Crystal record: SnP2O6Cl2 (P-3)

This crystal was modelled from SnP2O6F2 (P-3) by replacing F by Cl.

HSE06+D3: hybrid DFT (VASP), gave the structure
r2SCAN+D3(BJ): meta-GGA DFT (our DFT code), relaxed for itself
SevenNet-0+D3(BJ): machine-learned potential, relaxed for itself

Computing times, on virtual CPUs of a shared AMD EPYC server
Method | k-points | One run
HSE06+D3 (VASP) | 3×3×2 | not given
r2SCAN+D3(BJ) (our DFT code) | 6×6×4 | 47 s on 1 CPU
r2SCAN (VASP) | 6×6×4 | not given
TASK (VASP) | 6×6×4 | not given
DD-RSH-CAM (VASP) | 3×3×2 | not given
HSE06+BSE (VASP) | 6×6×4 | not given
SevenNet-0+D3(BJ) | n/a | under 1 s on 1 CPU
One run is the wall time to compute the 11-atom cell from scratch, at fixed geometry with those k-points, plus any analysis of its bands, orbitals and charges, which differs between methods. One run of DD-RSH-CAM (VASP) leaves out the run for its permittivity. Semilocal runs correct the energies, forces and stresses of HSE06+D3 (VASP) for a coarse k-mesh, and a single run's time leaves them out. The time of a method with +BSE in its name includes its semilocal bands and screening, but not the run whose gap it borrows.

The cell's proportions changed by 41% as it relaxed. The formation energy's elemental references include orthorhombic P. HSE06+D3 (VASP): In tests on layered crystals, this functional mostly had a layer's own lattice within 1%, but put the layers 2 to 3% too far apart. The HSE06+D3 k-mesh is coarse, which can put its gap about 0.1 eV off.

The crystal is trigonal (P-3). Its primitive cell in fractional coordinates:
a, b, c = 5.024, 5.024, 9.535 Å; α, β, γ = 90°, 90°, 120°
O 0.6434 0.928 0.875
O 0.3566 0.072 0.125
O 0.2846 0.3566 0.875
O 0.7154 0.6434 0.125
O 0.072 0.7154 0.875
O 0.928 0.2846 0.125
Cl 0.3333 0.6667 0.6226
Cl 0.6667 0.3333 0.3774
P 0.3333 0.6667 0.8304
P 0.6667 0.3333 0.1696
Sn 0 0 0

Band gap (eV): HSE06+D3 gives 6.20, r2SCAN+D3(BJ) gives 5.07
Formation energy (eV/atom): r2SCAN+D3(BJ) gives −1.976, SevenNet-0+D3(BJ) gives −1.854
Volume per atom (Å³): HSE06+D3 gives 18.95, r2SCAN+D3(BJ) gives 18.62, SevenNet-0+D3(BJ) gives 18.94
Bulk modulus (GPa): SevenNet-0+D3(BJ) gives 14
Harmonic-mean electron mass (m_e): r2SCAN+D3(BJ) gives 0.859

In HSE06+D3 the gap is indirect; the valence edge is mainly Cl p and O p. Local-orbital LDA in the program SIESTA disagrees on the harmonic-mean electron mass, giving 1.642 m_e. TASK in the program VASP disagrees on the harmonic-mean electron mass, giving 1.355 m_e. Excitons were added by the Bethe-Salpeter equation (HSE06+BSE, in VASP), on PBEsol bands moved rigidly to the gap of HSE06+D3. In tests, such excitons' binding energies lay up to 35% above those of published calculations. The ions are held still. In a polar crystal their screening weakens the real binding, at times severalfold if it is well under 1 eV. The equation's k-mesh and limited bands can put its refractive index 5% off, or 10% near the absorption edge. HSE06's gap is often 1 to 3 eV too narrow in a wide-gap crystal, and about 1 eV in a thin film, which puts the excitons too low by as much, and an index up to 15% too high. In HSE06+BSE, the lowest direct exciton's binding energy is 1.56 eV, the lowest bright exciton's energy is 5.22 eV and the mean refractive index at 589 nm is 1.65. The binding energy counts from the smallest direct gap, and that exciton is dark or weak.

At 0 K, HSE06+D3 finds no imaginary vibration at the zone centre.